Relaxed structures: InGa2Al2As5

In InGa2Al2As5, one Ga atom in 6 (site 1 of 2) was replaced by Si, Zn or Sn. All runs used one cell of 30 atoms, in which the atoms and the lattice relaxed.

InGa2Al2As5 (Cm), relaxed in PBEsol (VASP):
{"group": "Cm", "cell": {"a": 7.045, "b": 4.069, "c": 16.796, "beta": 98.03}, "sites": [["Al", "2a", 0.0009, 0, 0.0026], ["Al", "2a", 0.1021, 0.5, 0.807], ["As", "2a", 0.0536, 0.5, 0.6602], ["As", "2a", 0.1469, 0, 0.4405], ["As", "2a", 0.2485, 0.5, 0.2456], ["As", "2a", 0.3502, 0, 0.0502], ["As", "2a", 0.4513, 0.5, 0.8546], ["Ga", "2a", 0.2977, 0.5, 0.393], ["Ga", "2a", 0.3993, 0, 0.1979], ["In", "2a", 0.1996, 0, 0.5983]]}

Si substituting for Ga (site 1 of 2) in InGa2Al2As5 (Cm), 1 in 6, relaxed in PBEsol (VASP):
30
Lattice="-6.1237 -3.5355 0.0089 -0.0097 -7.0543 0.0045 2.023 1.168 16.5697" pbc="T T T"
As -4.086 -7.058 2.408
As -0.025 -7.05 2.401
As -2.049 -3.545 2.401
Al -4.094 -4.706 3.188
Al -0.004 -4.701 3.194
Al -2.044 -1.187 3.184
As -4.095 -4.71 5.63
As -0.007 -4.703 5.642
As -2.048 -1.186 5.626
In -2.053 -5.884 6.652
In -4.079 -2.362 6.667
In -0.006 -2.346 6.662
As -2.077 -5.898 9.287
As -4.079 -2.375 9.299
As -0.017 -2.34 9.294
Ga -4.12 -7.078 10.054
Ga -0.02 -7.028 10.051
Ga -2.027 -3.552 10.051
As -4.15 -7.095 12.536
As -0.03 -7.01 12.532
As -2.017 -3.569 12.532
Ga -4.101 -4.717 13.334
Si -0.021 -4.711 13.292
Ga -2.057 -1.188 13.33
As -0.028 -4.716 15.688
As -4.104 -4.718 15.77
As -2.058 -1.19 15.765
Al -2.073 -5.896 16.522
Al -4.091 -2.368 16.519
Al -0.017 -2.353 16.515

Zn substituting for Ga (site 1 of 2) in InGa2Al2As5 (Cm), 1 in 6, relaxed in PBEsol (VASP):
30
Lattice="-6.0996 -3.5216 -0.0018 0.0032 -7.0489 -0.0009 2.0369 1.176 16.5656" pbc="T T T"
As -4.068 -7.049 2.4
As -2.033 -3.519 2.401
As 0.004 -0.004 2.402
Al -2.031 -8.22 3.176
Al -4.064 -4.7 3.176
Al -0.002 -4.702 3.172
As -2.027 -8.22 5.628
As -4.061 -4.696 5.628
As 0.004 -4.698 5.624
In -4.064 -9.395 6.67
In -2.029 -5.872 6.675
In 0.002 -2.351 6.672
As -4.069 -9.392 9.282
As -2.023 -5.869 9.287
As 0.002 -2.357 9.284
Ga -4.056 -7.042 10.096
Ga -2.043 -3.517 10.096
Ga 0 -0.012 10.097
As -4.074 -7.053 12.528
As 0.008 -7.03 12.528
As -2.014 -3.529 12.528
Ga -4.063 -4.696 13.237
Ga -2.031 -1.173 13.238
Zn 0.003 -4.699 13.274
As -4.058 -4.693 15.717
As 0.01 -4.695 15.724
As -2.026 -1.17 15.718
Al -2.012 -5.862 16.485
Al 2.029 -5.865 16.487
Al 0.006 -2.361 16.487

Sn substituting for Ga (site 1 of 2) in InGa2Al2As5 (Cm), 1 in 6, relaxed in PBEsol (VASP):
30
Lattice="-6.1667 -3.5603 0.0049 -0.0082 -7.1065 0.0024 2.0456 1.181 16.677" pbc="T T T"
As -4.123 -7.115 2.46
As -2.066 -3.551 2.453
As 0 -0.009 2.451
Al -2.065 -8.291 3.234
Al -4.112 -4.745 3.234
Al -0.012 -4.742 3.212
As -2.066 -8.292 5.681
As -4.114 -4.745 5.681
As -0.01 -4.74 5.654
In -4.127 -9.475 6.678
In -2.053 -5.92 6.685
In -0.002 -2.378 6.673
As -4.141 -9.478 9.315
As -2.06 -5.924 9.321
As -0.011 -2.389 9.31
Ga -4.107 -7.106 10.072
Ga -2.08 -3.548 10.06
Ga -0.004 -0.023 10.058
As -3.987 -7.036 12.544
As -2.21 -3.471 12.53
As -0.002 -0.174 12.527
Sn -0.015 -4.743 13.342
Ga -4.116 -4.739 13.425
Ga -2.054 -1.19 13.423
As -2.076 -8.299 15.877
As -4.125 -4.75 15.877
As -0.019 -4.746 15.987
Al -2.094 -5.944 16.679
Al -4.099 -2.393 16.675
Al -0.013 -2.349 16.672
